Computed properties of CdGeS3 (R3m)

CdGeS3 was built from ZnGeS3 (R3m; itself made from Sb2Te3 by substitution) by replacing Zn by Cd.

How was it computed?
Structure relaxed by PBE+D3(BJ) in the program VASP.

Computing times, on virtual CPUs of a shared server
Method | k-points | One run
PBE+D3(BJ) (VASP) | 11×11×11 | 2.9 min on 1 CPU
r2SCAN (VASP) | 11×11×11 | 9.5 min on 2 CPUs
One run is the wall time to compute the 5-atom cell from scratch, at fixed geometry with those k-points, plus any analysis of its bands, orbitals and charges, which differs between methods.

The density of states is a broadened average over interpolated bands, and can be 20% or more from the value at the Fermi level itself. The formation energy's elemental references include the S8 molecule.

Where are the atoms?
{"space_group": "R3m (No. 160, hexagonal axes)", "abc_angstrom": [3.604, 3.604, 26.374], "angles": [90, 90, 120], "sites": [["S", "3a", 0, 0, 0.2198], ["S", "3a", 0, 0, 0.7864], ["S", "3a", 0, 0, 0.9922], ["Cd", "3a", 0, 0, 0.3999], ["Ge", "3a", 0, 0, 0.6018]]}

What does the calculation predict?
Formation energy (eV/atom): PBE+D3(BJ) gives −0.275
Volume per atom (Å³): PBE+D3(BJ) gives 19.78
Density of states at E_F (states/eV per atom): PBE+D3(BJ) gives 0.42

It has no band gap in PBE+D3(BJ), and the states at the Fermi level are mainly S p.